CdZnSnPbAs4 (I-4)

CdZnSnPbAs4 was derived from CdZnSn2As4 (I-4) by replacing 50% of the Sn by Pb in an ordered pattern.

How was it computed?
The geometry is from r2SCAN (VASP, 450 eV cutoff) under symmetry constraints. Single-point runs followed with the hybrid revPBE0 (VASP). Values from PBEsol (VASP) and the machine-learned potential PET-MAD-S 1.6 follow a separate relaxation.

Computing times, on virtual CPUs of a shared Intel Xeon server
Method | k-points | One run
r2SCAN (VASP) | 8×8×8 | not given
r2SCAN (GPAW) | 8×8×8 | 6.2 min on 8 CPUs
PBEsol (VASP) | 8×8×8 | not given
mBJ (VASP) | 8×8×8 | not given
TASK (GPAW) | 8×8×8 | 6.7 min on 8 CPUs
revPBE0 (VASP) | 5×5×5 | not given
HSE06 (VASP) | 8×8×8 | not given
PET-MAD-S 1.6 | n/a | under 1 s on 1 CPU
One run is the wall time to compute the 8-atom cell from scratch, at fixed geometry with those k-points, plus any analysis of its bands, orbitals and charges, which differs between methods. HSE06 (VASP) takes its exact exchange from every second k-point along each axis.

Spin-orbit coupling is left out of the properties listed below, though the crystal holds Pb. revPBE0 is a global hybrid on revPBE. revPBE0 typically makes a semiconductor's gap 0.6 eV too wide.

Where are the atoms?
Tetragonal, I-4 (No. 82), with a = 6.025 Å, c = 12.146 Å
Zn 2d (1/2, 0, 1/4)
As 8g (0.255, 0.234, 0.1331)
Cd 2a (0, 0, 0)
Pb 2b (0, 0, 1/2)
Sn 2c (0, 1/2, 1/4)

Zn has 4 As at 2.48 Å; Cd has 4 As at 2.64 Å; Sn has 4 As at 2.64 Å.

What does the calculation predict?
Band gap (eV): r2SCAN gives 0.00, PBEsol gives 0.00, revPBE0 gives 0.45
Formation energy (eV/atom): r2SCAN gives −0.159, PBEsol gives −0.030, PET-MAD-S 1.6 gives −0.149
Volume per atom (Å³): r2SCAN gives 27.55, PBEsol gives 27.21, PET-MAD-S 1.6 gives 27.48
Bulk modulus (GPa): PET-MAD-S 1.6 gives 54

It has no band gap in r2SCAN. It has none in HSE06 either.

What is known of its stability?
At 0 K, PET-MAD-S 1.6 finds no imaginary vibration in a supercell of 64 atoms. Its r2SCAN energy of mixing from CdZnSn2As4 and CdZnPb2As4 in the I-4 structure is +3 meV/atom.